Crystal record: Ti4Hf2C5 (R-3m)

This crystal was derived from Al4Zr2C5 (R-3m) by replacing Zr by Hf, then replacing Al by Ti.

How was it computed?
The geometry is from PBEsol (420 eV cutoff) under symmetry constraints. Values from the machine-learned potential PET-OMat-S follow a separate relaxation.

Computing times, on virtual CPUs of a shared Intel Xeon (Granite Rapids) server
Method | k-points | One run
PBEsol | 12×12×12 | 3.4 min on 2 CPUs
PET-OMat-S | n/a | under 1 s on 1 CPU
One run is the wall time to compute the 11-atom cell from scratch, at fixed geometry with those k-points, plus any analysis of its bands, orbitals and charges, which differs between methods.

The density of states is a broadened average over interpolated bands, and can be 20% or more from the value at the Fermi level itself. The formation energy's elemental references include diamond-cubic C.

What does the calculation predict?
Formation energy (eV/atom): PBEsol gives −0.694, PET-OMat-S gives −0.703
Volume per atom (Å³): PBEsol gives 12.27, PET-OMat-S gives 12.66
Bulk modulus (GPa): PET-OMat-S gives 196
Density of states within 0.4 eV of E_F (states/eV per atom): PBEsol gives 0.47

It has no band gap in PBEsol, and the states at the Fermi level are mainly Ti d.

What is known of its stability?
At 0 K, PET-OMat-S finds no imaginary vibration at the zone centre.

Where are the atoms?
The crystal is trigonal, R-3m (No. 166, hexagonal axes), with a = 3.420 Å, c = 39.991 Å. Its sites are C 6c (0, 0, 0.2345), 6c (0, 0, 0.3616), 3b (0, 0, 1/2); Ti 6c (0, 0, 0.3082), 6c (0, 0, 0.4127); Hf 6c (0, 0, 0.1359).